Relaxed structures: GaAlN2

Films of GaAlN2 with (010) faces were cut to different thicknesses. Each has the bulk's composition, and bare surfaces. Indices refer to the conventional cell of the ordered crystal (Cm). On the hexagonal axes of the simpler crystal in which Al and Ga aren't told apart, (010) is of the type {11-20}. The in-plane lattice was held at the bulk's, and all atoms relaxed.

GaAlN2 (Cm), relaxed in PBE (VASP):
{"group": "Cm", "cell": {"a": 11.653, "b": 3.173, "c": 5.49, "beta": 118.1}, "sites": [["Al", "2a", 0.2524, 0, 0.5849], ["Al", "2a", 0.4999, 0.5, 0.6658], ["Ga", "2a", 0.0017, 0.5, 0.1699], ["Ga", "2a", 0.2492, 0.5, 0.0826], ["N", "2a", 0.0572, 0.5, 0.8828], ["N", "2a", 0.066, 0, 0.4072], ["N", "2a", 0.3107, 0, 0.971], ["N", "2a", 0.3128, 0.5, 0.4858]]}

The (010) surface of GaAlN2 (Cm), 4.8 Å film, relaxed in PBE (VASP):
24
Lattice="10.2792 0 0 -0.0003 5.49 0 0 0 16.1733" pbc="T T F"
N 1.917 0.932 6.454
N 6.999 0.938 6.527
N 9.637 4.519 6.496
N 4.417 4.591 6.485
Al 5.214 0.716 6.682
Ga 0.085 0.753 6.65
Ga 7.8 4.747 6.651
Al 2.637 4.763 6.68
N 4.501 1.784 8.087
Al 7.645 1.827 8.087
Ga 2.531 1.861 8.087
N 9.574 1.868 8.087
Ga 5.086 3.646 8.087
N 7.05 3.613 8.087
Al 10.231 3.645 8.087
N 1.884 3.717 8.087
Al 5.214 0.716 9.491
Ga 0.085 0.753 9.523
Ga 7.8 4.747 9.522
Al 2.637 4.763 9.493
N 6.999 0.938 9.647
N 1.917 0.932 9.719
N 9.637 4.519 9.678
N 4.417 4.591 9.688

The (010) surface of GaAlN2 (Cm), 6.3 Å film, relaxed in PBE (VASP):
32
Lattice="10.2792 0 0 -0.0003 5.49 0 0 0 17.76" pbc="T T F"
N 1.92 0.913 6.457
N 6.995 0.924 6.55
N 9.64 4.541 6.498
N 4.415 4.601 6.505
Al 5.221 0.71 6.745
Ga 0.092 0.761 6.691
Ga 7.812 4.749 6.698
Al 2.643 4.761 6.735
Al 7.669 1.841 8.022
Ga 2.549 1.858 8.013
Ga 5.106 3.637 8.016
Al 10.253 3.642 8.016
N 4.513 1.782 8.1
N 9.584 1.87 8.062
N 7.062 3.624 8.079
N 1.896 3.706 8.083
N 1.923 0.879 9.681
Al 5.114 0.897 9.744
Ga 10.246 0.892 9.744
N 7.035 0.961 9.677
N 9.653 4.527 9.66
Al 2.529 4.586 9.738
N 4.445 4.615 9.698
Ga 7.688 4.603 9.747
Al 7.782 2.016 11.025
Al 0.081 3.455 11.015
Ga 2.672 2.004 11.062
Ga 5.231 3.506 11.069
N 1.855 3.669 11.21
N 4.501 1.796 11.262
N 9.555 1.856 11.255
N 7.06 3.658 11.303

The (010) surface of GaAlN2 (Cm), 7.9 Å film, relaxed in PBE (VASP):
40
Lattice="10.2792 0 0 -0.0003 5.49 0 0 0 19.3466" pbc="T T F"
N 1.924 0.917 6.455
N 7.001 0.923 6.549
N 9.645 4.537 6.51
N 4.418 4.601 6.491
Al 5.223 0.712 6.722
Ga 0.098 0.759 6.682
Ga 7.815 4.747 6.684
Al 2.646 4.761 6.719
Al 7.665 1.828 8.047
Ga 2.552 1.852 8.031
Al 10.255 3.649 8.047
Ga 5.102 3.651 8.03
N 4.518 1.79 8.083
N 9.585 1.875 8.063
N 7.062 3.613 8.066
N 1.899 3.704 8.081
N 1.938 0.906 9.673
Al 5.128 0.903 9.673
Ga 10.25 0.911 9.673
N 7.06 0.964 9.673
N 9.677 4.511 9.673
Al 2.539 4.587 9.673
N 4.459 4.6 9.673
Ga 7.697 4.578 9.673
N 4.518 1.79 11.263
Al 7.665 1.828 11.3
Ga 2.552 1.852 11.315
N 9.585 1.875 11.284
N 7.062 3.613 11.281
Al 10.255 3.649 11.3
N 1.899 3.704 11.266
Ga 5.102 3.651 11.316
Al 5.223 0.712 12.624
Al 2.646 4.761 12.627
Ga 0.098 0.759 12.665
Ga 7.815 4.747 12.663
N 7.001 0.923 12.798
N 9.645 4.537 12.837
N 1.924 0.917 12.892
N 4.418 4.601 12.856
